Relaxed structures: HfTaSnTe6

A uniaxial stress strained HfTaSnTe6 along [1-100]. Positive strain is tensile. The atoms and the rest of the lattice relaxed, so that the only stress is the imposed one.

HfTaSnTe6 (P3m1), -3% uniaxial strain along [1-100], relaxed in r2SCAN+D3(BJ) (VASP):
{"group": "Cm", "cell": {"a": 6.603, "b": 3.968, "c": 20.454, "beta": 91.25}, "sites": [["Hf", "2a", 0.0011, 0, 0.6636], ["Sn", "2a", 0.0007, 0, 0.0019], ["Ta", "2a", 0.4984, 0.5, 0.3345], ["Te", "2a", 0.1665, 0.5, 0.4184], ["Te", "2a", 0.1676, 0.5, 0.0915], ["Te", "2a", 0.1695, 0.5, 0.7503], ["Te", "2a", 0.3299, 0, 0.2505], ["Te", "2a", 0.3325, 0, 0.5767], ["Te", "2a", 0.3338, 0, 0.9126]]}

HfTaSnTe6 (P3m1), -3% uniaxial strain along [1-100], relaxed in rev-vdW-DF2 (VASP):
{"group": "Cm", "cell": {"a": 6.558, "b": 3.932, "c": 20.406, "beta": 91.34}, "sites": [["Hf", "2a", 0.0034, 0, 0.663], ["Sn", "2a", 0.0006, 0, 0.0021], ["Ta", "2a", 0.4962, 0.5, 0.3348], ["Te", "2a", 0.1647, 0.5, 0.4206], ["Te", "2a", 0.1665, 0.5, 0.0967], ["Te", "2a", 0.173, 0.5, 0.7519], ["Te", "2a", 0.3269, 0, 0.249], ["Te", "2a", 0.3344, 0, 0.9079], ["Te", "2a", 0.3344, 0, 0.574]]}

HfTaSnTe6 (P3m1), -1.5% uniaxial strain along [1-100], relaxed in r2SCAN+D3(BJ) (VASP):
{"group": "Cm", "cell": {"a": 6.705, "b": 3.949, "c": 20.389, "beta": 90.54}, "sites": [["Hf", "2a", 0.4999, 0.5, 0.6636], ["Sn", "2a", 0.0004, 0, 0.0021], ["Ta", "2a", 0.4999, 0.5, 0.3344], ["Te", "2a", 0.1669, 0.5, 0.4181], ["Te", "2a", 0.167, 0.5, 0.7502], ["Te", "2a", 0.167, 0.5, 0.0916], ["Te", "2a", 0.3325, 0, 0.5768], ["Te", "2a", 0.3326, 0, 0.2506], ["Te", "2a", 0.3338, 0, 0.9128]]}

HfTaSnTe6 (P3m1), -1.5% uniaxial strain along [1-100], relaxed in rev-vdW-DF2 (VASP):
{"group": "Cm", "cell": {"a": 6.659, "b": 3.917, "c": 20.33, "beta": 90.59}, "sites": [["Hf", "2a", 0.001, 0, 0.663], ["Sn", "2a", 0.0002, 0, 0.002], ["Ta", "2a", 0.4989, 0.5, 0.335], ["Te", "2a", 0.1661, 0.5, 0.4205], ["Te", "2a", 0.1667, 0.5, 0.0959], ["Te", "2a", 0.1686, 0.5, 0.7516], ["Te", "2a", 0.3314, 0, 0.2494], ["Te", "2a", 0.3336, 0, 0.5742], ["Te", "2a", 0.3336, 0, 0.9085]]}

HfTaSnTe6 (P3m1), +1.5% uniaxial strain along [1-100], relaxed in r2SCAN+D3(BJ) (VASP):
{"group": "Cm", "cell": {"a": 6.909, "b": 3.914, "c": 20.24, "beta": 90.43}, "sites": [["Hf", "2a", 0.001, 0, 0.6635], ["Sn", "2a", 0.0003, 0, 0.0025], ["Ta", "2a", 0.4986, 0.5, 0.334], ["Te", "2a", 0.1651, 0.5, 0.2505], ["Te", "2a", 0.1672, 0.5, 0.9135], ["Te", "2a", 0.1677, 0.5, 0.5769], ["Te", "2a", 0.332, 0, 0.4175], ["Te", "2a", 0.3333, 0, 0.0918], ["Te", "2a", 0.3348, 0, 0.7499]]}

HfTaSnTe6 (P3m1), +1.5% uniaxial strain along [1-100], relaxed in rev-vdW-DF2 (VASP):
{"group": "Cm", "cell": {"a": 6.862, "b": 3.889, "c": 20.166, "beta": 90.54}, "sites": [["Hf", "2a", 0.0007, 0, 0.663], ["Sn", "2a", 0.0003, 0, 0.0021], ["Ta", "2a", 0.4991, 0.5, 0.3349], ["Te", "2a", 0.1652, 0.5, 0.2496], ["Te", "2a", 0.1667, 0.5, 0.5745], ["Te", "2a", 0.1669, 0.5, 0.9094], ["Te", "2a", 0.3328, 0, 0.4202], ["Te", "2a", 0.3337, 0, 0.0951], ["Te", "2a", 0.3347, 0, 0.7512]]}

HfTaSnTe6 (P3m1), +3% uniaxial strain along [1-100], relaxed in r2SCAN+D3(BJ) (VASP):
{"group": "Cm", "cell": {"a": 7.011, "b": 3.898, "c": 20.172, "beta": 90.72}, "sites": [["Hf", "2a", 0.0008, 0, 0.6634], ["Sn", "2a", 0.0005, 0, 0.0026], ["Ta", "2a", 0.499, 0.5, 0.334], ["Te", "2a", 0.1658, 0.5, 0.2507], ["Te", "2a", 0.1672, 0.5, 0.577], ["Te", "2a", 0.1679, 0.5, 0.9137], ["Te", "2a", 0.3319, 0, 0.4174], ["Te", "2a", 0.3332, 0, 0.0918], ["Te", "2a", 0.3337, 0, 0.7495]]}

HfTaSnTe6 (P3m1), +3% uniaxial strain along [1-100], relaxed in rev-vdW-DF2 (VASP):
{"group": "Cm", "cell": {"a": 6.963, "b": 3.876, "c": 20.066, "beta": 90.98}, "sites": [["Hf", "2a", 0.0017, 0, 0.663], ["Sn", "2a", 0.0003, 0, 0.0023], ["Ta", "2a", 0.4981, 0.5, 0.3347], ["Te", "2a", 0.164, 0.5, 0.2495], ["Te", "2a", 0.1671, 0.5, 0.9098], ["Te", "2a", 0.1674, 0.5, 0.5745], ["Te", "2a", 0.3318, 0, 0.4199], ["Te", "2a", 0.3336, 0, 0.0951], ["Te", "2a", 0.336, 0, 0.7512]]}

HfTaSnTe6 (P3m1), +3% uniaxial strain along [1-100], other dimensions held, relaxed in r2SCAN+D3(BJ) (VASP):
{"group": "Cm", "cell": {"a": 7.011, "b": 3.93, "c": 20.316, "beta": 90.0}, "sites": [["Hf", "2a", 0.4986, 0.5, 0.3367], ["Sn", "2a", 0.0015, 0, 0.9971], ["Ta", "2a", 0.0002, 0, 0.6662], ["Te", "2a", 0.1673, 0.5, 0.4223], ["Te", "2a", 0.1691, 0.5, 0.7487], ["Te", "2a", 0.1705, 0.5, 0.0852], ["Te", "2a", 0.3292, 0, 0.2514], ["Te", "2a", 0.3311, 0, 0.5837], ["Te", "2a", 0.3326, 0, 0.9087]]}

HfTaSnTe6 (P3m1), +3% uniaxial strain along [1-100], other dimensions held, relaxed in rev-vdW-DF2 (VASP):
{"group": "Cm", "cell": {"a": 6.963, "b": 3.903, "c": 20.255, "beta": 90.0}, "sites": [["Hf", "2a", 0.4983, 0.5, 0.3373], ["Sn", "2a", 0.0014, 0, 0.9975], ["Ta", "2a", 0.0002, 0, 0.6652], ["Te", "2a", 0.1673, 0.5, 0.4247], ["Te", "2a", 0.1697, 0.5, 0.7494], ["Te", "2a", 0.1707, 0.5, 0.089], ["Te", "2a", 0.329, 0, 0.2501], ["Te", "2a", 0.3309, 0, 0.5809], ["Te", "2a", 0.3324, 0, 0.9058]]}
